Orthorhombic Tl2Ga2STe3 from first principles

This crystal was derived from In2Ga2SeTe3 (Fmm2; itself made from InGaTe2 by substitution) by replacing In by Tl, then rearranging the Se and Te atoms into a pattern of space group Cmcm, then replacing Se by S.

How was it computed?
We optimised the atoms and lattice with plane-wave PBE in VASP, keeping the symmetry. We then ran the hybrid PBE0@PBE (GPAW) on the result. For comparison we relaxed it with the machine-learned potential MACE-MPA-0.

Computing times, on virtual CPUs of a shared server
Method | k-points | One run
PBE (VASP) | 4×3×3 | not given
TASK (GPAW) | 4×3×3 | 5.2 min on 4 CPUs
PBE0@PBE (GPAW) | 2×2×2 | 2.2 min on 4 CPUs
MACE-MPA-0 | n/a | under 1 s on 1 CPU
One run is the wall time to compute the 16-atom cell from scratch, at fixed geometry with those k-points, plus any analysis of its bands, orbitals and charges, which differs between methods.

Spin-orbit coupling is left out of the properties listed below, though the crystal holds Te and Tl. The formation energy's elemental references include the S8 molecule.

Where are the atoms?
data_Tl2Ga2STe3
_symmetry_space_group_name_H-M 'Cmcm'
_symmetry_Int_Tables_number 63
_cell_length_a 11.897
_cell_length_b 12.227
_cell_length_c 6.776
_cell_angle_alpha 90
_cell_angle_beta 90
_cell_angle_gamma 90
loop_
_atom_site_label
_atom_site_fract_x
_atom_site_fract_y
_atom_site_fract_z
Ga1 0 0.2498 0.5115
S1 0 0.1126 0.75
Te1 0 0.575 0.25
Tl1 0.2415 0 0
Te2 0.1697 0.2475 0.25

What is known of its stability?
At 0 K, MACE-MPA-0 finds a vibration that is very soft or unstable.

What does the calculation predict?
Band gap (eV): PBE gives 0.58, PBE0@PBE gives 1.65
Formation energy (eV/atom): PBE gives −0.412, MACE-MPA-0 gives −0.440
Volume per atom (Å³): PBE gives 30.80, MACE-MPA-0 gives 31.30
Harmonic-mean electron mass (m_e): PBE gives 0.541
Harmonic-mean hole mass (m_e): PBE gives 0.55

In PBE the gap is direct in this ordered cell; the valence edge is mainly Te p and Tl s; the conduction edge is mainly Tl p.